Relaxed structures: Sr2Ir4InGe3

In Sr2Ir4InGe3, one Ge atom in 9 (4-fold site) was replaced by Si, Cu or As. All runs used one cell of 30 atoms, in which the atoms and the lattice relaxed.

Sr2Ir4InGe3 (C222), relaxed in r2SCAN:
{"group": "C222", "cell": {"a": 6.069, "b": 6.076, "c": 10.573}, "sites": [["Ge", "2d", 0, 0, 0.5], ["Ge", "4k", 0.25, 0.25, 0.1217], ["In", "2c", 0, 0.5, 0.5], ["Ir", "2a", 0, 0, 0], ["Ir", "2b", 0, 0.5, 0], ["Ir", "4k", 0.25, 0.25, 0.3578], ["Sr", "4k", 0.25, 0.25, 0.7566]]}

Sr2Ir4InGe3 (C222), relaxed in PBEsol:
{"group": "C222", "cell": {"a": 6.023, "b": 6.031, "c": 10.555}, "sites": [["Ge", "2d", 0, 0, 0.5], ["Ge", "4k", 0.25, 0.25, 0.1226], ["In", "2c", 0, 0.5, 0.5], ["Ir", "2a", 0, 0, 0], ["Ir", "2b", 0, 0.5, 0], ["Ir", "4k", 0.25, 0.25, 0.3574], ["Sr", "4k", 0.25, 0.25, 0.7568]]}

Sr2Ir4InGe3 (C222), relaxed in r2SCAN+D3(BJ)-ATM+SOC:
{"group": "C222", "cell": {"a": 6.047, "b": 6.052, "c": 10.551}, "sites": [["Ge", "2d", 0, 0, 0.5], ["Ge", "4k", 0.25, 0.25, 0.1222], ["In", "2c", 0, 0.5, 0.5], ["Ir", "2a", 0, 0, 0], ["Ir", "2b", 0, 0.5, 0], ["Ir", "4k", 0.25, 0.25, 0.3577], ["Sr", "4k", 0.25, 0.25, 0.7564]]}

Si substituting for Ge (4-fold site) in Sr2Ir4InGe3 (C222), 1 in 9, relaxed in r2SCAN:
{"group": "C222", "cell": {"a": 6.059, "b": 18.212, "c": 10.556}, "sites": [["Ge", "4h", 0, 0.3342, 0.5], ["Ge", "4k", 0.25, 0.25, 0.8776], ["Ge", "8l", 0.248, 0.0831, 0.1221], ["In", "2c", 0, 0.5, 0.5], ["In", "4h", 0, 0.1665, 0.5], ["Ir", "2a", 0, 0, 0], ["Ir", "2b", 0, 0.5, 0], ["Ir", "4g", 0, 0.1668, 0], ["Ir", "4g", 0, 0.3335, 0], ["Ir", "4k", 0.25, 0.25, 0.6412], ["Ir", "8l", 0.2366, 0.0788, 0.36], ["Si", "2d", 0, 0, 0.5], ["Sr", "4k", 0.25, 0.25, 0.2447], ["Sr", "8l", 0.245, 0.4159, 0.7568]]}

Si substituting for Ge (4-fold site) in Sr2Ir4InGe3 (C222), 1 in 9, relaxed in PBEsol:
{"group": "C222", "cell": {"a": 6.015, "b": 18.077, "c": 10.536}, "sites": [["Ge", "4h", 0, 0.3344, 0.5], ["Ge", "4k", 0.25, 0.25, 0.8769], ["Ge", "8l", 0.2482, 0.0831, 0.1231], ["In", "2c", 0, 0.5, 0.5], ["In", "4h", 0, 0.1666, 0.5], ["Ir", "2a", 0, 0, 0], ["Ir", "2b", 0, 0.5, 0], ["Ir", "4g", 0, 0.1667, 0], ["Ir", "4g", 0, 0.3336, 0], ["Ir", "4k", 0.25, 0.25, 0.6419], ["Ir", "8l", 0.2372, 0.079, 0.3596], ["Si", "2d", 0, 0, 0.5], ["Sr", "4k", 0.25, 0.25, 0.2444], ["Sr", "8l", 0.2454, 0.416, 0.7569]]}

Si substituting for Ge (4-fold site) in Sr2Ir4InGe3 (C222), 1 in 9, relaxed in r2SCAN+D3(BJ)-ATM+SOC:
{"group": "C222", "cell": {"a": 6.037, "b": 18.135, "c": 10.535}, "sites": [["Ge", "4h", 0, 0.3343, 0.5], ["Ge", "4k", 0.25, 0.25, 0.8771], ["Ge", "8l", 0.2481, 0.0831, 0.1226], ["In", "2c", 0, 0.5, 0.5], ["In", "4h", 0, 0.1665, 0.5], ["Ir", "2a", 0, 0, 0], ["Ir", "2b", 0, 0.5, 0], ["Ir", "4g", 0, 0.1668, 0], ["Ir", "4g", 0, 0.3335, 0], ["Ir", "4k", 0.25, 0.25, 0.6414], ["Ir", "8l", 0.2373, 0.079, 0.3597], ["Si", "2d", 0, 0, 0.5], ["Sr", "4k", 0.25, 0.25, 0.245], ["Sr", "8l", 0.2451, 0.4159, 0.7566]]}

Cu substituting for Ge (4-fold site) in Sr2Ir4InGe3 (C222), 1 in 9, relaxed in r2SCAN:
{"group": "C222", "cell": {"a": 6.031, "b": 18.073, "c": 10.683}, "sites": [["Cu", "2d", 0, 0, 0.5], ["Ge", "4h", 0, 0.3312, 0.5], ["Ge", "4k", 0.25, 0.25, 0.8748], ["Ge", "8l", 0.248, 0.4159, 0.1189], ["In", "2c", 0, 0.5, 0.5], ["In", "4h", 0, 0.1582, 0.5], ["Ir", "2a", 0, 0, 0], ["Ir", "2b", 0, 0.5, 0], ["Ir", "4g", 0, 0.1679, 0], ["Ir", "4g", 0, 0.3317, 0], ["Ir", "4k", 0.25, 0.25, 0.6376], ["Ir", "8l", 0.2284, 0.4119, 0.3495], ["Sr", "4k", 0.25, 0.25, 0.2459], ["Sr", "8l", 0.2421, 0.0815, 0.7562]]}

Cu substituting for Ge (4-fold site) in Sr2Ir4InGe3 (C222), 1 in 9, relaxed in PBEsol:
{"group": "C222", "cell": {"a": 5.983, "b": 17.93, "c": 10.668}, "sites": [["Cu", "2d", 0, 0, 0.5], ["Ge", "4h", 0, 0.3313, 0.5], ["Ge", "4k", 0.25, 0.25, 0.8734], ["Ge", "8l", 0.2481, 0.4158, 0.1198], ["In", "2c", 0, 0.5, 0.5], ["In", "4h", 0, 0.1582, 0.5], ["Ir", "2a", 0, 0, 0], ["Ir", "2b", 0, 0.5, 0], ["Ir", "4g", 0, 0.1681, 0], ["Ir", "4g", 0, 0.3316, 0], ["Ir", "4k", 0.25, 0.25, 0.6376], ["Ir", "8l", 0.229, 0.4123, 0.3495], ["Sr", "4k", 0.25, 0.25, 0.2458], ["Sr", "8l", 0.2421, 0.0814, 0.7562]]}

Cu substituting for Ge (4-fold site) in Sr2Ir4InGe3 (C222), 1 in 9, relaxed in r2SCAN+D3(BJ)-ATM+SOC:
{"group": "C222", "cell": {"a": 6.008, "b": 18.006, "c": 10.661}, "sites": [["Cu", "2d", 0, 0, 0.5], ["Ge", "4h", 0, 0.3313, 0.5], ["Ge", "4k", 0.25, 0.25, 0.8741], ["Ge", "8l", 0.2481, 0.4159, 0.1195], ["In", "2c", 0, 0.5, 0.5], ["In", "4h", 0, 0.1584, 0.5], ["Ir", "2a", 0, 0, 0], ["Ir", "2b", 0, 0.5, 0], ["Ir", "4g", 0, 0.168, 0], ["Ir", "4g", 0, 0.3317, 0], ["Ir", "4k", 0.25, 0.25, 0.6379], ["Ir", "8l", 0.2296, 0.4124, 0.3497], ["Sr", "4k", 0.25, 0.25, 0.246], ["Sr", "8l", 0.2423, 0.0816, 0.7561]]}

As substituting for Ge (4-fold site) in Sr2Ir4InGe3 (C222), 1 in 9, relaxed in r2SCAN:
{"group": "C222", "cell": {"a": 6.088, "b": 18.276, "c": 10.52}, "sites": [["As", "2d", 0, 0, 0.5], ["Ge", "4h", 0, 0.3334, 0.5], ["Ge", "4k", 0.25, 0.25, 0.8796], ["Ge", "8l", 0.2491, 0.4166, 0.1227], ["In", "2c", 0, 0.5, 0.5], ["In", "4h", 0, 0.1685, 0.5], ["Ir", "2a", 0, 0, 0], ["Ir", "2b", 0, 0.5, 0], ["Ir", "4g", 0, 0.1662, 0], ["Ir", "4g", 0, 0.3336, 0], ["Ir", "4k", 0.25, 0.25, 0.6437], ["Ir", "8l", 0.2497, 0.0838, 0.3597], ["Sr", "4k", 0.25, 0.25, 0.2427], ["Sr", "8l", 0.2498, 0.0833, 0.7556]]}

As substituting for Ge (4-fold site) in Sr2Ir4InGe3 (C222), 1 in 9, relaxed in PBEsol:
{"group": "C222", "cell": {"a": 6.042, "b": 18.138, "c": 10.508}, "sites": [["As", "2d", 0, 0, 0.5], ["Ge", "4h", 0, 0.3335, 0.5], ["Ge", "4k", 0.25, 0.25, 0.8786], ["Ge", "8l", 0.2493, 0.4167, 0.1236], ["In", "2c", 0, 0.5, 0.5], ["In", "4h", 0, 0.1684, 0.5], ["Ir", "2a", 0, 0, 0], ["Ir", "2b", 0, 0.5, 0], ["Ir", "4g", 0, 0.1662, 0], ["Ir", "4g", 0, 0.3336, 0], ["Ir", "4k", 0.25, 0.25, 0.6439], ["Ir", "8l", 0.2484, 0.0834, 0.3594], ["Sr", "4k", 0.25, 0.25, 0.2427], ["Sr", "8l", 0.2495, 0.4166, 0.756]]}

As substituting for Ge (4-fold site) in Sr2Ir4InGe3 (C222), 1 in 9, relaxed in r2SCAN+D3(BJ)-ATM+SOC:
{"group": "C222", "cell": {"a": 6.066, "b": 18.206, "c": 10.498}, "sites": [["As", "2d", 0, 0, 0.5], ["Ge", "4h", 0, 0.3335, 0.5], ["Ge", "4k", 0.25, 0.25, 0.879], ["Ge", "8l", 0.2492, 0.4167, 0.1233], ["In", "2c", 0, 0.5, 0.5], ["In", "4h", 0, 0.1685, 0.5], ["Ir", "2a", 0, 0, 0], ["Ir", "2b", 0, 0.5, 0], ["Ir", "4g", 0, 0.1662, 0], ["Ir", "4g", 0, 0.3336, 0], ["Ir", "4k", 0.25, 0.25, 0.6438], ["Ir", "8l", 0.249, 0.0836, 0.3596], ["Sr", "4k", 0.25, 0.25, 0.2429], ["Sr", "8l", 0.2498, 0.4166, 0.7554]]}
